Relaxed structures: Rb2Ag2HfTe4

Biaxial strain was applied to Rb2Ag2HfTe4 in the (001) plane. Positive strain is tensile. Indices refer to the conventional cell of the ordered crystal (C2/m). The atoms and the rest of the lattice relaxed, so that the only stress is the imposed one.

Rb2Ag2HfTe4 (C2/m), relaxed in SOGGA (VASP):
{"group": "C2/m", "cell": {"a": 15.966, "b": 4.239, "c": 8.463, "beta": 109.34}, "sites": [["Ag", "4i", 0.1853, 0.5, 0.9778], ["Hf", "2a", 0, 0, 0], ["Rb", "4i", 0.1342, 0, 0.5779], ["Te", "4i", 0.0105, 0.5, 0.7709], ["Te", "4i", 0.1875, 0, 0.1922]]}

Rb2Ag2HfTe4 (C2/m), -1% biaxial strain in the (001) plane, relaxed in r2SCAN (VASP):
{"group": "C2/m", "cell": {"a": 16.272, "b": 4.323, "c": 8.646, "beta": 109.92}, "sites": [["Ag", "4i", 0.1888, 0.5, 0.9801], ["Hf", "2a", 0, 0, 0], ["Rb", "4i", 0.1353, 0, 0.5755], ["Te", "4i", 0.0126, 0.5, 0.7762], ["Te", "4i", 0.1863, 0, 0.1914]]}

Rb2Ag2HfTe4 (C2/m), -1% biaxial strain in the (001) plane, relaxed in PBEsol (VASP):
{"group": "C2/m", "cell": {"a": 15.931, "b": 4.225, "c": 8.544, "beta": 109.13}, "sites": [["Ag", "4i", 0.1854, 0.5, 0.978], ["Hf", "2a", 0, 0, 0], ["Rb", "4i", 0.1344, 0, 0.5761], ["Te", "4i", 0.0112, 0.5, 0.7719], ["Te", "4i", 0.1876, 0, 0.1927]]}

Rb2Ag2HfTe4 (C2/m), -1% biaxial strain in the (001) plane, relaxed in SOGGA (VASP):
{"group": "C2/m", "cell": {"a": 15.806, "b": 4.196, "c": 8.514, "beta": 108.89}, "sites": [["Ag", "4i", 0.1843, 0.5, 0.9772], ["Hf", "2a", 0, 0, 0], ["Rb", "4i", 0.1341, 0, 0.5766], ["Te", "4i", 0.0104, 0.5, 0.7705], ["Te", "4i", 0.188, 0, 0.1931]]}

Rb2Ag2HfTe4 (C2/m), +1% biaxial strain in the (001) plane, relaxed in r2SCAN (VASP):
{"group": "C2/m", "cell": {"a": 16.601, "b": 4.41, "c": 8.557, "beta": 110.71}, "sites": [["Ag", "4i", 0.1904, 0.5, 0.9816], ["Hf", "2a", 0, 0, 0], ["Rb", "4i", 0.1357, 0, 0.5778], ["Te", "4i", 0.0124, 0.5, 0.7769], ["Te", "4i", 0.1854, 0, 0.1889]]}

Rb2Ag2HfTe4 (C2/m), +1% biaxial strain in the (001) plane, relaxed in PBEsol (VASP):
{"group": "C2/m", "cell": {"a": 16.253, "b": 4.31, "c": 8.449, "beta": 110.0}, "sites": [["Ag", "4i", 0.1874, 0.5, 0.9796], ["Hf", "2a", 0, 0, 0], ["Rb", "4i", 0.1346, 0, 0.5783], ["Te", "4i", 0.0114, 0.5, 0.7729], ["Te", "4i", 0.1868, 0, 0.1906]]}

Rb2Ag2HfTe4 (C2/m), +1% biaxial strain in the (001) plane, relaxed in SOGGA (VASP):
{"group": "C2/m", "cell": {"a": 16.125, "b": 4.281, "c": 8.414, "beta": 109.77}, "sites": [["Ag", "4i", 0.1863, 0.5, 0.9786], ["Hf", "2a", 0, 0, 0], ["Rb", "4i", 0.1342, 0, 0.579], ["Te", "4i", 0.0107, 0.5, 0.7714], ["Te", "4i", 0.1872, 0, 0.1912]]}

Rb2Ag2HfTe4 (C2/m), +2% biaxial strain in the (001) plane, relaxed in r2SCAN (VASP):
{"group": "C2/m", "cell": {"a": 16.765, "b": 4.454, "c": 8.515, "beta": 111.08}, "sites": [["Ag", "4i", 0.1912, 0.5, 0.9825], ["Hf", "2a", 0, 0, 0], ["Rb", "4i", 0.1358, 0, 0.5787], ["Te", "4i", 0.0124, 0.5, 0.7773], ["Te", "4i", 0.1849, 0, 0.1875]]}

Rb2Ag2HfTe4 (C2/m), +2% biaxial strain in the (001) plane, relaxed in PBEsol (VASP):
{"group": "C2/m", "cell": {"a": 16.414, "b": 4.353, "c": 8.404, "beta": 110.42}, "sites": [["Ag", "4i", 0.1883, 0.5, 0.9804], ["Hf", "2a", 0, 0, 0], ["Rb", "4i", 0.1349, 0, 0.5793], ["Te", "4i", 0.0115, 0.5, 0.7734], ["Te", "4i", 0.1863, 0, 0.1894]]}

Rb2Ag2HfTe4 (C2/m), +2% biaxial strain in the (001) plane, relaxed in SOGGA (VASP):
{"group": "C2/m", "cell": {"a": 16.285, "b": 4.324, "c": 8.368, "beta": 110.19}, "sites": [["Ag", "4i", 0.1873, 0.5, 0.9795], ["Hf", "2a", 0, 0, 0], ["Rb", "4i", 0.1344, 0, 0.58], ["Te", "4i", 0.0109, 0.5, 0.772], ["Te", "4i", 0.1868, 0, 0.19]]}

Rb2Ag2HfTe4 (C2/m), +2% biaxial strain in the (001) plane, other dimensions held, relaxed in r2SCAN (VASP):
{"group": "C2/m", "cell": {"a": 16.765, "b": 4.454, "c": 8.622, "beta": 110.68}, "sites": [["Ag", "4i", 0.1913, 0.5, 0.9829], ["Hf", "2a", 0, 0, 0], ["Rb", "4i", 0.1364, 0, 0.5787], ["Te", "4i", 0.0132, 0.5, 0.7799], ["Te", "4i", 0.1844, 0, 0.1857]]}

Rb2Ag2HfTe4 (C2/m), +2% biaxial strain in the (001) plane, other dimensions held, relaxed in PBEsol (VASP):
{"group": "C2/m", "cell": {"a": 16.414, "b": 4.353, "c": 8.515, "beta": 109.93}, "sites": [["Ag", "4i", 0.1884, 0.5, 0.9806], ["Hf", "2a", 0, 0, 0], ["Rb", "4i", 0.1356, 0, 0.5796], ["Te", "4i", 0.0125, 0.5, 0.7763], ["Te", "4i", 0.1856, 0, 0.1872]]}

Rb2Ag2HfTe4 (C2/m), +2% biaxial strain in the (001) plane, other dimensions held, relaxed in SOGGA (VASP):
{"group": "C2/m", "cell": {"a": 16.285, "b": 4.324, "c": 8.482, "beta": 109.7}, "sites": [["Ag", "4i", 0.1873, 0.5, 0.9797], ["Hf", "2a", 0, 0, 0], ["Rb", "4i", 0.1351, 0, 0.5804], ["Te", "4i", 0.0118, 0.5, 0.7749], ["Te", "4i", 0.1861, 0, 0.1878]]}
